Crystal record: Ag2CaSiSSe3 (Cm)

Ag2CaSiSSe3 was built from Ag2CdSiSSe3 (Cm) by replacing Cd by Ca.

The geometry is from r2SCAN (our DFT code, 500 eV cutoff) under symmetry constraints. Single-point runs followed with the hybrid HSE06 (VASP). Values from PBEsol (our DFT code) follow a separate relaxation.

Computing times, on virtual CPUs of a shared AMD EPYC server
Method | k-points | One run
r2SCAN (our DFT code) | 7×7×6 | 4.7 min on 1 CPU
PBEsol (our DFT code) | 7×7×6 | 2.2 min on 1 CPU
r2SCAN+SOC (our DFT code) | 7×7×6 | 3.2 min on 4 CPUs
HSE06 (VASP) | 6×6×6 | not given
One run is the wall time to compute the 8-atom cell from scratch, at fixed geometry with those k-points, plus any analysis of its bands, orbitals and charges, which differs between methods. HSE06 (VASP) takes its exact exchange from every second k-point along each axis.

The cell's proportions changed by 30% as it relaxed. The formation energy's elemental references include the S8 molecule.

Monoclinic, Cm (No. 8), with a = 8.962 Å, b = 8.715 Å, c = 6.832 Å, β = 130.2°
Si 2a (0.005, 0, 0.493)
S 2a (0.096, 0, 0.272)
Se 2a (0.673, 0, 0.237), 4b (0.119, 0.216, 0.740)
Ag 4b (0.494, 0.263, 0.002)
Ca 2a (0.471, 0, 0.439)

Ca has 1 S at 2.76 and 3 Se at 2.90 to 2.93 Å; Si has 1 S at 2.13 and 3 Se at 2.28 Å; Ag has 1 S at 2.52 and 3 Se at 2.63 to 2.66 Å.

At 0 K, r2SCAN finds no imaginary vibration at the zone centre, though the machine-learned potential PET-OMat-S finds a vibration that is very soft or unstable.

Band gap (eV): r2SCAN gives 1.77, HSE06 gives 2.32, PBEsol gives 1.22
Formation energy (eV/atom): r2SCAN gives −0.827, PBEsol gives −0.692
Volume per atom (Å³): r2SCAN gives 25.47, PBEsol gives 24.36
Harmonic-mean electron mass (m_e): r2SCAN gives 0.215
Highest TO phonon at Γ (cm⁻¹): r2SCAN gives 486, PBEsol gives 484

In r2SCAN the gap is indirect; the valence edge is mainly Se p and Ag d. Local-orbital PBEsol in the program SIESTA has no result, as it relaxes the crystal to another structure.